Computed properties of V4C2AsSe (P-6m2)

This crystal was modelled from Ti4C2AsSe (P-6m2) by replacing Ti by V.

Structure relaxed by r2SCAN in a DFT program. Relaxed separately: PBEsol.

Computing times, on virtual CPUs of a shared AMD EPYC server
Method | k-points | One run
r2SCAN | 14×14×3 | 53 s on 1 CPU
PBEsol | 14×14×3 | 32 s on 1 CPU
r2SCAN+SOC | 14×14×3 | 2.5 min on 1 CPU
HSE06 | 11×11×3 | 56 s on 4 CPUs
HSE12s+SOC | 11×11×3 | 6.3 min on 16 CPUs
PBEsol+DMFT (w2dynamics) | 18×18×4 | not given
One run is the wall time to compute the 8-atom cell from scratch, at fixed geometry with those k-points, plus any analysis of its bands, orbitals and charges, which differs between methods. DMFT's k-points and times are for primitive cells, which can have fewer atoms, and one run covers its bands and all the iterations of its loop.

The formation energy's elemental references include diamond-cubic C. The resistivity is only the part that phonons cause in a perfect, ordered crystal, by the Boltzmann equation with harmonic phonons and no thermal expansion. In tests, half of 74 compounds measured 1.1 to 2 times r2SCAN's value, or 1.2 to 2.1 times PBEsol's, in part from their defects. A quarter measured more, carbides often several times as much, and a few about a third less than was computed. With a mean free path under about 3 nm a real metal's resistivity begins to saturate. That is left out, and may be why PBEsol puts titanium's and vanadium's about 25% high. Vanadium's is 60% high in r2SCAN, which makes its coupling too strong. The mean over directions is the inverse of the mean conductivity, and is near a polycrystal's value.

Property | Method and value
Formation energy (eV/atom) | r2SCAN gives −0.658, PBEsol gives −0.640
Volume per atom (Å³) | r2SCAN gives 11.97, PBEsol gives 11.66
Resistivity from phonons at 300 K (mean over directions), in μΩ cm | r2SCAN gives 47.6, PBEsol gives 36.1
Bulk modulus (GPa) | PBEsol gives 210

It has no band gap in r2SCAN, and the states at the Fermi level are mainly V d. It has none in HSE06 or HSE12s+SOC either. Dynamical mean-field theory (PBEsol+DMFT in w2dynamics; U = 4.9 eV and J = 0.64 eV on V d; a static U of 2 eV on As p and 3 eV on Se p) describes the paramagnet at 600 K. Such results depend on U and J, and some true Mott insulators stay metals. The paramagnet is a Fermi liquid. It has a mass enhancement of 1.3 and no large unscreened d moment.

At 0 K, r2SCAN finds no imaginary vibration in a supercell of 400 atoms.

The crystal is hexagonal (P-6m2). Its primitive cell in fractional coordinates:
a, b, c = 3.142, 3.142, 11.196 Å; α, β, γ = 90°, 90°, 120°
C 0.6667 0.3333 0.2495
C 0.6667 0.3333 0.7505
V 0 0 0.3367
V 0 0 0.6633
V 0.3333 0.6667 0.1586
V 0.3333 0.6667 0.8414
As 0 0 0
Se 0.3333 0.6667 0.5